Crystal record: PdNiZn2 (Pmmm)

The starting structure is that of NiZn (P4/mmm), with half of the Ni replaced by Pd in one ordered arrangement.

Method
We optimised the atoms and lattice with plane-wave PBE, keeping the symmetry.

Computing times, on virtual CPUs of a shared Intel Xeon (Granite Rapids) server
Method | k-points | One run
PBE | 14×12×7 | 1.7 min on 1 CPU
r2SCAN | 14×12×7 | 89 s on 1 CPU
One run is the wall time to compute the 4-atom cell from scratch, at fixed geometry with those k-points, plus any analysis of its bands, orbitals and charges, which differs between methods.

The density of states is a broadened average over interpolated bands, and can be 20% or more from the value at the Fermi level itself. The properties listed below are for a state with no moment on Ni. The Fermi velocity is from interpolated bands, which at times puts it 10 to 20% too low.

Properties
Property | PBE
Formation energy (eV/atom) | −0.385
Volume per atom (Å³) | 13.28
Bulk modulus (GPa) | 144
Density of states at E_F (states/eV per atom) | 0.28
Shear modulus (GPa) | 58
Debye temperature from elasticity (K) | 353
Highest phonon at Γ (cm⁻¹) | 220
Mean Fermi velocity (10⁵ m/s) | 7.9

It has no band gap in PBE. The machine-learned potential MACE-MPA-0 has no result, as it relaxes the parent to another structure.

Stability
At 0 K, PBE finds no imaginary vibration at the zone centre.

Structure
data_PdNiZn2
_symmetry_space_group_name_H-M 'Pmmm'
_symmetry_Int_Tables_number 47
_cell_length_a 2.829
_cell_length_b 3.324
_cell_length_c 5.65
_cell_angle_alpha 90
_cell_angle_beta 90
_cell_angle_gamma 90
loop_
_atom_site_label
_atom_site_fract_x
_atom_site_fract_y
_atom_site_fract_z
Ni1 0 0 0.5
Zn1 0.5 0.5 0.266
Pd1 0 0 0